Relaxed structures: PdNiSi

The amount of Ge in PdNiSi was varied, by putting it in place of one Si atom (next to 3 Ni and 6 Pd) in cells of 27 and 18 atoms. In each cell the atoms and the lattice relaxed.

PdNiSi (P-62m), relaxed in r2SCAN (VASP):
{"group": "P-62m", "cell": {"a": 6.08, "c": 3.503}, "sites": [["Ni", "3f", 0, 0.2525, 0], ["Pd", "3g", 0, 0.5991, 0.5], ["Si", "1b", 0, 0, 0.5], ["Si", "2c", "1/3", "2/3", 0]]}

Ge substituting for Si (next to 3 Ni and 6 Pd) in PdNiSi (P-62m), 11.1% Ge, relaxed in r2SCAN (VASP):
{"group": "R3", "cell": {"a": 10.562, "c": 10.536}, "sites": [["Ge", "3a", 0, 0, 0.3328], ["Ni", "9b", 0.1659, 0.4146, 0.9992], ["Ni", "9b", 0.168, 0.4183, 0.3328], ["Ni", "9b", 0.1687, 0.4184, 0.6679], ["Pd", "9b", 0.0654, 0.8674, 0.8332], ["Pd", "9b", 0.0672, 0.8613, 0.5023], ["Pd", "9b", 0.0673, 0.8615, 0.1646], ["Si", "3a", 0, 0, 0.0026], ["Si", "3a", 0, 0, 0.6646], ["Si", "9b", 0, 0.6669, 0.6667], ["Si", "9b", 0.0012, 0.3342, 0.5]]}

Ge substituting for Si (next to 3 Ni and 6 Pd) in PdNiSi (P-62m), 11.1% Ge, relaxed in PBEsol (VASP):
{"group": "R3", "cell": {"a": 10.547, "c": 10.43}, "sites": [["Ge", "3a", 0, 0, 0.6661], ["Ni", "9b", 0.1663, 0.4147, 0.3326], ["Ni", "9b", 0.1683, 0.4185, 0.666], ["Ni", "9b", 0.1689, 0.4184, 0.0013], ["Pd", "9b", 0.0651, 0.8675, 0.1666], ["Pd", "9b", 0.067, 0.8615, 0.8353], ["Pd", "9b", 0.0672, 0.8618, 0.4981], ["Si", "3a", 0, 0, 0.3363], ["Si", "3a", 0, 0, 0.9976], ["Si", "9b", 0.0001, 0.6669, 0], ["Si", "9b", 0.0014, 0.3343, 0.8333]]}

Ge substituting for Si (next to 3 Ni and 6 Pd) in PdNiSi (P-62m), 16.7% Ge, relaxed in r2SCAN (VASP):
{"group": "P-6", "cell": {"a": 6.112, "c": 7.019}, "sites": [["Ge", "1f", "2/3", "1/3", 0.5], ["Ni", "3j", 0.2545, 0.004, 0], ["Ni", "3k", 0.0044, 0.2514, 0.5], ["Pd", "6l", 0.0095, 0.6051, 0.2456], ["Si", "1c", "1/3", "2/3", 0], ["Si", "1d", "1/3", "2/3", 0.5], ["Si", "1e", "2/3", "1/3", 0], ["Si", "2g", 0, 0, 0.2492]]}

Ge substituting for Si (next to 3 Ni and 6 Pd) in PdNiSi (P-62m), 16.7% Ge, relaxed in PBEsol (VASP):
{"group": "P-6", "cell": {"a": 6.097, "c": 6.963}, "sites": [["Ge", "1f", "2/3", "1/3", 0.5], ["Ni", "3j", 0.2546, 0.0035, 0], ["Ni", "3k", 0.0046, 0.2519, 0.5], ["Pd", "6l", 0.0086, 0.6042, 0.2459], ["Si", "1c", "1/3", "2/3", 0], ["Si", "1d", "1/3", "2/3", 0.5], ["Si", "1e", "2/3", "1/3", 0], ["Si", "2g", 0, 0, 0.2491]]}
